Relaxed structures: Sn2Pb3Se4Te

One point defect at a time was put into Sn2Pb3Se4Te: Pb vacancy (next to 5 Se and 1 Te); Te-on-Pb antisite (next to 2 Se and 4 Te). The perfect cell has 30 atoms. Its lattice was held, and the atoms relaxed.

A neutral Pb vacancy (next to 5 Se and 1 Te) in Sn2Pb3Se4Te (I4mm), 30-atom cell, relaxed in LDA (Quantum ESPRESSO):
29
Lattice="4.2877 4.2877 0 4.2877 -8.5754 0 2.1438 2.1438 -15.1159" pbc="T T T"
Se 4.296 -0.008 -15.039
Se 8.567 0.008 -15.039
Se 4.288 4.288 -14.958
Sn 4.288 4.288 -12.181
Se 6.443 -2.155 -12.108
Sn 4.256 0.031 -12.089
Sn 8.607 -0.031 -12.089
Se 2.144 2.144 -12.068
Se 6.42 2.155 -12.108
Se 4.305 -4.305 -9.168
Sn 6.469 -2.182 -9.248
Se 4.27 0.018 -9.168
Sn 6.394 2.182 -9.248
Sn 2.144 2.144 -9.078
Se 4.288 4.288 -9.09
Te 6.424 -2.136 -6.158
Te 6.439 2.136 -6.158
Te 2.144 2.144 -6.033
Pb 4.302 -4.302 -5.904
Pb 4.274 0.014 -5.904
Pb 4.288 4.288 -5.811
Se 4.247 -4.247 -3.024
Se 4.328 -0.041 -3.024
Se 4.288 4.288 -2.993
Pb 6.467 -2.179 -2.929
Pb 2.108 -2.108 -2.929
Pb 4.326 -4.326 -0.083
Pb 4.249 0.039 -0.083
Pb 4.288 4.288 -0.114

A neutral Te-on-Pb antisite (next to 2 Se and 4 Te) in Sn2Pb3Se4Te (I4mm), 30-atom cell, spin-polarized, relaxed in LDA (Quantum ESPRESSO):
30
Lattice="4.2877 4.2877 0 4.2877 -8.5754 0 2.1438 2.1438 -15.1159" pbc="T T T"
Se 4.288 0 -15.053
Pb 6.432 2.144 -15.095
Se 8.562 -4.274 -15.003
Se 8.589 -0.013 -15.003
Se 6.421 -6.421 -12.088
Se 6.443 -2.155 -12.088
Sn 4.288 0 -12.074
Sn 8.571 0.004 -12.089
Sn 4.292 4.283 -12.089
Se 6.432 2.144 -12.045
Se 4.288 0 -9.265
Sn 6.418 -2.13 -9.239
Sn 2.158 2.13 -9.239
Sn 6.432 2.144 -9.224
Se 4.296 -4.296 -9.123
Se 8.567 -4.279 -9.123
Pb 4.294 -4.294 -6.09
Pb 8.569 -4.282 -6.09
Te 6.36 -2.072 -6.065
Te 4.288 0 -6.081
Te 2.215 2.072 -6.065
Te 6.432 2.144 -6.074
Se 4.298 -4.298 -3.009
Se 8.565 -4.278 -3.009
Pb 2.144 -2.144 -2.889
Pb 6.414 -2.126 -2.885
Se 4.288 0 -2.865
Pb 2.161 2.126 -2.885
Pb 4.278 -4.278 -0.003
Pb 0.01 -0.01 -0.003
